Relaxed structures: SrHfPd2

In SrHfPd2, every Pd atom was replaced by Pt or Au. Each began in the structure of SrHfPd2, and the atoms and the lattice relaxed within its symmetry.

SrHfPd2 (P4/mmm), relaxed in PBEsol (GPAW):
{"group": "P4/mmm", "cell": {"a": 3.378, "c": 7.416}, "sites": [["Hf", "1b", 0, 0, 0.5], ["Pd", "2h", 0.5, 0.5, 0.3079], ["Sr", "1a", 0, 0, 0]]}

SrHfPd2 (P4/mmm), relaxed in optB86b-vdW (VASP):
{"group": "P4/mmm", "cell": {"a": 3.391, "c": 7.428}, "sites": [["Hf", "1b", 0, 0, 0.5], ["Pd", "2h", 0.5, 0.5, 0.307], ["Sr", "1a", 0, 0, 0]]}

SrHfPd2 (P4/mmm), relaxed in OFR2 (VASP):
{"group": "P4/mmm", "cell": {"a": 3.374, "c": 7.439}, "sites": [["Hf", "1b", 0, 0, 0.5], ["Pd", "2h", 0.5, 0.5, 0.3095], ["Sr", "1a", 0, 0, 0]]}

SrHfPd2 (P4/mmm), relaxed in r2SCAN+rVV10 (VASP):
{"group": "P4/mmm", "cell": {"a": 3.381, "c": 7.469}, "sites": [["Hf", "1b", 0, 0, 0.5], ["Pd", "2h", 0.5, 0.5, 0.3086], ["Sr", "1a", 0, 0, 0]]}

SrHfPd2 (P4/mmm), relaxed in HISS (our DFT code):
{"group": "P4/mmm", "cell": {"a": 3.418, "c": 7.509}, "sites": [["Hf", "1b", 0, 0, 0.5], ["Pd", "2h", 0.5, 0.5, 0.3103], ["Sr", "1a", 0, 0, 0]]}

SrHfPd2 (P4/mmm), relaxed in LDA (SIESTA):
{"group": "P4/mmm", "cell": {"a": 3.324, "c": 7.312}, "sites": [["Hf", "1b", 0, 0, 0.5], ["Pd", "2h", 0.5, 0.5, 0.3062], ["Sr", "1a", 0, 0, 0]]}

SrHfPt2 (P4/mmm), relaxed in PBEsol (GPAW):
{"group": "P4/mmm", "cell": {"a": 3.361, "c": 7.426}, "sites": [["Hf", "1b", 0, 0, 0.5], ["Pt", "2h", 0.5, 0.5, 0.3055], ["Sr", "1a", 0, 0, 0]]}

SrHfPt2 (P4/mmm), relaxed in OFR2 (VASP):
{"group": "P4/mmm", "cell": {"a": 3.357, "c": 7.437}, "sites": [["Hf", "1b", 0, 0, 0.5], ["Pt", "2h", 0.5, 0.5, 0.3065], ["Sr", "1a", 0, 0, 0]]}

SrHfPt2 (P4/mmm), relaxed in r2SCAN+rVV10 (VASP):
{"group": "P4/mmm", "cell": {"a": 3.364, "c": 7.465}, "sites": [["Hf", "1b", 0, 0, 0.5], ["Pt", "2h", 0.5, 0.5, 0.306], ["Sr", "1a", 0, 0, 0]]}

SrHfPt2 (P4/mmm), relaxed in HISS (our DFT code):
{"group": "P4/mmm", "cell": {"a": 3.389, "c": 7.493}, "sites": [["Hf", "1b", 0, 0, 0.5], ["Pt", "2h", 0.5, 0.5, 0.3086], ["Sr", "1a", 0, 0, 0]]}

SrHfPt2 (P4/mmm), relaxed in HSE06 (our DFT code):
{"group": "P4/mmm", "cell": {"a": 3.397, "c": 7.484}, "sites": [["Hf", "1b", 0, 0, 0.5], ["Pt", "2h", 0.5, 0.5, 0.3082], ["Sr", "1a", 0, 0, 0]]}

SrHfPt2 (P4/mmm), relaxed in LDA (SIESTA):
{"group": "P4/mmm", "cell": {"a": 3.305, "c": 7.342}, "sites": [["Hf", "1b", 0, 0, 0.5], ["Pt", "2h", 0.5, 0.5, 0.3035], ["Sr", "1a", 0, 0, 0]]}

SrHfAu2 (P4/mmm), relaxed in PBEsol (GPAW):
{"group": "P4/mmm", "cell": {"a": 3.475, "c": 7.479}, "sites": [["Au", "2h", 0.5, 0.5, 0.3026], ["Hf", "1b", 0, 0, 0.5], ["Sr", "1a", 0, 0, 0]]}

SrHfAu2 (P4/mmm), relaxed in optB86b-vdW (VASP):
{"group": "P4/mmm", "cell": {"a": 3.489, "c": 7.484}, "sites": [["Au", "2h", 0.5, 0.5, 0.3018], ["Hf", "1b", 0, 0, 0.5], ["Sr", "1a", 0, 0, 0]]}

SrHfAu2 (P4/mmm), relaxed in OFR2 (VASP):
{"group": "P4/mmm", "cell": {"a": 3.467, "c": 7.478}, "sites": [["Au", "2h", 0.5, 0.5, 0.3045], ["Hf", "1b", 0, 0, 0.5], ["Sr", "1a", 0, 0, 0]]}

SrHfAu2 (P4/mmm), relaxed in r2SCAN+rVV10 (VASP):
{"group": "P4/mmm", "cell": {"a": 3.478, "c": 7.51}, "sites": [["Au", "2h", 0.5, 0.5, 0.3044], ["Hf", "1b", 0, 0, 0.5], ["Sr", "1a", 0, 0, 0]]}

SrHfAu2 (P4/mmm), relaxed in HISS (our DFT code):
{"group": "P4/mmm", "cell": {"a": 3.518, "c": 7.537}, "sites": [["Au", "2h", 0.5, 0.5, 0.3063], ["Hf", "1b", 0, 0, 0.5], ["Sr", "1a", 0, 0, 0]]}

SrHfAu2 (P4/mmm), relaxed in HSE06 (our DFT code):
{"group": "P4/mmm", "cell": {"a": 3.524, "c": 7.527}, "sites": [["Au", "2h", 0.5, 0.5, 0.3057], ["Hf", "1b", 0, 0, 0.5], ["Sr", "1a", 0, 0, 0]]}

SrHfAu2 (P4/mmm), relaxed in LDA (SIESTA):
{"group": "P4/mmm", "cell": {"a": 3.385, "c": 7.411}, "sites": [["Au", "2h", 0.5, 0.5, 0.2995], ["Hf", "1b", 0, 0, 0.5], ["Sr", "1a", 0, 0, 0]]}

SrHfAu2 (P4/mmm), held on the lattice of SrHfPd2, relaxed in r2SCAN (our DFT code):
{"group": "P4/mmm", "cell": {"a": 3.402, "c": 7.487}, "sites": [["Au", "2h", 0.5, 0.5, 0.2996], ["Hf", "1b", 0, 0, 0.5], ["Sr", "1a", 0, 0, 0]]}

SrHfAu2 (P4/mmm), held on the lattice of SrHfPd2, relaxed in PBEsol (GPAW):
{"group": "P4/mmm", "cell": {"a": 3.378, "c": 7.416}, "sites": [["Au", "2h", 0.5, 0.5, 0.2961], ["Hf", "1b", 0, 0, 0.5], ["Sr", "1a", 0, 0, 0]]}

SrHfAu2 (P4/mmm), held on the lattice of SrHfPd2, relaxed in OFR2 (VASP):
{"group": "P4/mmm", "cell": {"a": 3.374, "c": 7.439}, "sites": [["Au", "2h", 0.5, 0.5, 0.2993], ["Hf", "1b", 0, 0, 0.5], ["Sr", "1a", 0, 0, 0]]}

SrHfAu2 (P4/mmm), held on the lattice of SrHfPd2, relaxed in r2SCAN+rVV10 (VASP):
{"group": "P4/mmm", "cell": {"a": 3.381, "c": 7.468}, "sites": [["Au", "2h", 0.5, 0.5, 0.2994], ["Hf", "1b", 0, 0, 0.5], ["Sr", "1a", 0, 0, 0]]}

SrHfAu2 (P4/mmm), held on the lattice of SrHfPd2, relaxed in HISS (our DFT code):
{"group": "P4/mmm", "cell": {"a": 3.418, "c": 7.51}, "sites": [["Au", "2h", 0.5, 0.5, 0.3016], ["Hf", "1b", 0, 0, 0.5], ["Sr", "1a", 0, 0, 0]]}

SrHfAu2 (P4/mmm), held on the lattice of SrHfPd2, relaxed in HSE06 (our DFT code):
{"group": "P4/mmm", "cell": {"a": 3.422, "c": 7.502}, "sites": [["Au", "2h", 0.5, 0.5, 0.3009], ["Hf", "1b", 0, 0, 0.5], ["Sr", "1a", 0, 0, 0]]}

SrHfAu2 (P4/mmm), held on the lattice of SrHfPd2, relaxed in LDA (SIESTA):
{"group": "P4/mmm", "cell": {"a": 3.324, "c": 7.312}, "sites": [["Au", "2h", 0.5, 0.5, 0.2946], ["Hf", "1b", 0, 0, 0.5], ["Sr", "1a", 0, 0, 0]]}
